Crystal record: HfNbPt2SiGe (P21)

This crystal was built from HfPtGe (Pnma) by replacing 50% of the Hf by Nb in an ordered pattern, then making a 2 + 2 superlattice of Ge and Si (100) planes (on the ordered crystal's own axes).

We optimised the atoms and lattice with plane-wave r2SCAN in VASP, keeping the symmetry. For comparison we relaxed it with the machine-learned potential PET-MAD-S 1.6.

Computing times, on virtual CPUs of a shared Intel Xeon server
Method | k-points | One run
r2SCAN (VASP) | 5×4×4 | 5.9 min on 16 CPUs
PET-MAD-S 1.6 | n/a | under 1 s on 1 CPU
One run is the wall time to compute the 24-atom cell from scratch, at fixed geometry with those k-points, plus any analysis of its bands, orbitals and charges, which differs between methods.

The density of states is a broadened average over interpolated bands, and can be 20% or more from the value at the Fermi level itself. The k-mesh alone can make changes of about 3% in the density of states, so its trend here is hardly resolved.

Property | r2SCAN | PET-MAD-S 1.6
Formation energy (eV/atom) | −0.901 | −0.906
Volume per atom (Å³) | 15.95 | 15.98
Bulk modulus (GPa) | n/a | 188
Density of states within 0.4 eV of E_F (states/eV per atom) | 0.44 | n/a

It has no band gap in r2SCAN, and the states at the Fermi level are mainly Nb d and Pt d.

At 0 K, PET-MAD-S 1.6 finds no imaginary vibration in a supercell of 48 atoms.

data_HfNbPt2SiGe
_symmetry_space_group_name_H-M 'P21'
_symmetry_Int_Tables_number 4
_cell_length_a 6.533
_cell_length_b 7.524
_cell_length_c 7.787
_cell_angle_alpha 90
_cell_angle_beta 90.01
_cell_angle_gamma 90
loop_
_atom_site_label
_atom_site_fract_x
_atom_site_fract_y
_atom_site_fract_z
Si1 0.0205 0.1224 0.6226
Ge1 0.0148 0.1248 0.1268
Ge2 0.4987 0.3738 0.1251
Si2 0.5063 0.3756 0.6243
Nb1 0.2188 0.3285 0.3839
Nb2 0.2176 0.325 0.8654
Hf1 0.275 0.6784 0.1281
Hf2 0.7263 0.1759 0.3773
Pt1 0.1119 0.9291 0.38
Pt2 0.8968 0.4417 0.1307
Pt3 0.4029 0.0579 0.1301
Pt4 0.4074 0.067 0.6203